Relaxed structures: Pb3SnSeTe3

A uniaxial stress strained Pb3SnSeTe3 along [110]. Positive strain is tensile. Indices refer to the conventional cell of the ordered crystal (P4/mmm). The atoms and the rest of the lattice relaxed, so that the only stress is the imposed one.

Pb3SnSeTe3 (P4/mmm), relaxed in PBEsol (GPAW):
{"group": "P4/mmm", "cell": {"a": 4.458, "c": 12.63}, "sites": [["Pb", "1b", 0, 0, 0.5], ["Pb", "2h", 0.5, 0.5, 0.2586], ["Se", "1d", 0.5, 0.5, 0.5], ["Sn", "1a", 0, 0, 0], ["Te", "1c", 0.5, 0.5, 0], ["Te", "2g", 0, 0, 0.2467]]}

Pb3SnSeTe3 (P4/mmm), relaxed in SCAN (VASP):
{"group": "P4/mmm", "cell": {"a": 4.504, "c": 12.766}, "sites": [["Pb", "1b", 0, 0, 0.5], ["Pb", "2h", 0.5, 0.5, 0.2592], ["Se", "1d", 0.5, 0.5, 0.5], ["Sn", "1a", 0, 0, 0], ["Te", "1c", 0.5, 0.5, 0], ["Te", "2g", 0, 0, 0.2477]]}

Pb3SnSeTe3 (P4/mmm), relaxed in LDA (CP2K):
{"group": "P4/mmm", "cell": {"a": 4.412, "c": 12.501}, "sites": [["Pb", "1b", 0, 0, 0.5], ["Pb", "2h", 0.5, 0.5, 0.2595], ["Se", "1d", 0.5, 0.5, 0.5], ["Sn", "1a", 0, 0, 0], ["Te", "1c", 0.5, 0.5, 0], ["Te", "2g", 0, 0, 0.2477]]}

Pb3SnSeTe3 (P4/mmm), -1% uniaxial strain along [110], relaxed in PBEsol (GPAW):
{"group": "Cmmm", "cell": {"a": 6.241, "b": 6.309, "c": 12.634}, "sites": [["Pb", "2d", 0, 0, 0.5], ["Pb", "4l", 0, 0.5, 0.2586], ["Se", "2c", 0, 0.5, 0.5], ["Sn", "2a", 0, 0, 0], ["Te", "2b", 0, 0.5, 0], ["Te", "4k", 0, 0, 0.2465]]}

Pb3SnSeTe3 (P4/mmm), -1% uniaxial strain along [110], relaxed in LDA (CP2K):
{"group": "Cmmm", "cell": {"a": 6.177, "b": 6.244, "c": 12.504}, "sites": [["Pb", "2d", 0, 0, 0.5], ["Pb", "4l", 0, 0.5, 0.2596], ["Se", "2c", 0, 0.5, 0.5], ["Sn", "2a", 0, 0, 0], ["Te", "2b", 0, 0.5, 0], ["Te", "4k", 0, 0, 0.2475]]}

Pb3SnSeTe3 (P4/mmm), -0.5% uniaxial strain along [110], relaxed in PBEsol (GPAW):
{"group": "Cmmm", "cell": {"a": 6.273, "b": 6.307, "c": 12.632}, "sites": [["Pb", "2d", 0, 0, 0.5], ["Pb", "4l", 0, 0.5, 0.2586], ["Se", "2c", 0, 0.5, 0.5], ["Sn", "2a", 0, 0, 0], ["Te", "2b", 0, 0.5, 0], ["Te", "4k", 0, 0, 0.2466]]}

Pb3SnSeTe3 (P4/mmm), -0.5% uniaxial strain along [110], relaxed in LDA (CP2K):
{"group": "Cmmm", "cell": {"a": 6.209, "b": 6.242, "c": 12.503}, "sites": [["Pb", "2d", 0, 0, 0.5], ["Pb", "4l", 0, 0.5, 0.2595], ["Se", "2c", 0, 0.5, 0.5], ["Sn", "2a", 0, 0, 0], ["Te", "2b", 0, 0.5, 0], ["Te", "4k", 0, 0, 0.2476]]}

Pb3SnSeTe3 (P4/mmm), +0.5% uniaxial strain along [110], relaxed in PBEsol (GPAW):
{"group": "Cmmm", "cell": {"a": 6.303, "b": 6.336, "c": 12.628}, "sites": [["Pb", "2d", 0, 0, 0.5], ["Pb", "4l", 0, 0.5, 0.2585], ["Se", "2c", 0, 0.5, 0.5], ["Sn", "2a", 0, 0, 0], ["Te", "2b", 0, 0.5, 0], ["Te", "4k", 0, 0, 0.2468]]}

Pb3SnSeTe3 (P4/mmm), +0.5% uniaxial strain along [110], relaxed in LDA (CP2K):
{"group": "Cmmm", "cell": {"a": 6.238, "b": 6.271, "c": 12.499}, "sites": [["Pb", "2d", 0, 0, 0.5], ["Pb", "4l", 0, 0.5, 0.2595], ["Se", "2c", 0, 0.5, 0.5], ["Sn", "2a", 0, 0, 0], ["Te", "2b", 0, 0.5, 0], ["Te", "4k", 0, 0, 0.2477]]}

Pb3SnSeTe3 (P4/mmm), +1% uniaxial strain along [110], relaxed in PBEsol (GPAW):
{"group": "Cmmm", "cell": {"a": 6.301, "b": 6.368, "c": 12.626}, "sites": [["Pb", "2d", 0, 0, 0.5], ["Pb", "4l", 0, 0.5, 0.2585], ["Se", "2c", 0, 0.5, 0.5], ["Sn", "2a", 0, 0, 0], ["Te", "2b", 0, 0.5, 0], ["Te", "4k", 0, 0, 0.2468]]}

Pb3SnSeTe3 (P4/mmm), +1% uniaxial strain along [110], relaxed in PBE (VASP):
{"group": "Cmmm", "cell": {"a": 6.435, "b": 6.504, "c": 12.895}, "sites": [["Pb", "2d", 0, 0, 0.5], ["Pb", "4l", 0, 0.5, 0.2586], ["Se", "2c", 0, 0.5, 0.5], ["Sn", "2a", 0, 0, 0], ["Te", "2b", 0, 0.5, 0], ["Te", "4k", 0, 0, 0.2472]]}

Pb3SnSeTe3 (P4/mmm), +1% uniaxial strain along [110], relaxed in SCAN (VASP):
{"group": "Cmmm", "cell": {"a": 6.365, "b": 6.433, "c": 12.76}, "sites": [["Pb", "2d", 0, 0, 0.5], ["Pb", "4l", 0, 0.5, 0.2591], ["Se", "2c", 0, 0.5, 0.5], ["Sn", "2a", 0, 0, 0], ["Te", "2b", 0, 0.5, 0], ["Te", "4k", 0, 0, 0.2478]]}

Pb3SnSeTe3 (P4/mmm), +1% uniaxial strain along [110], relaxed in LDA (CP2K):
{"group": "Cmmm", "cell": {"a": 6.236, "b": 6.302, "c": 12.497}, "sites": [["Pb", "2d", 0, 0, 0.5], ["Pb", "4l", 0, 0.5, 0.2595], ["Se", "2c", 0, 0.5, 0.5], ["Sn", "2a", 0, 0, 0], ["Te", "2b", 0, 0.5, 0], ["Te", "4k", 0, 0, 0.2478]]}

Pb3SnSeTe3 (P4/mmm), +1% uniaxial strain along [110], other dimensions held, relaxed in PBEsol (GPAW):
{"group": "Cmmm", "cell": {"a": 6.304, "b": 6.368, "c": 12.635}, "sites": [["Pb", "2d", 0, 0, 0.5], ["Pb", "4l", 0, 0.5, 0.2585], ["Se", "2c", 0, 0.5, 0.5], ["Sn", "2a", 0, 0, 0], ["Te", "2b", 0, 0.5, 0], ["Te", "4k", 0, 0, 0.2468]]}

Pb3SnSeTe3 (P4/mmm), +1% uniaxial strain along [110], other dimensions held, relaxed in LDA (CP2K):
{"group": "Cmmm", "cell": {"a": 6.24, "b": 6.302, "c": 12.504}, "sites": [["Pb", "2d", 0, 0, 0.5], ["Pb", "4l", 0, 0.5, 0.2595], ["Se", "2c", 0, 0.5, 0.5], ["Sn", "2a", 0, 0, 0], ["Te", "2b", 0, 0.5, 0], ["Te", "4k", 0, 0, 0.2478]]}
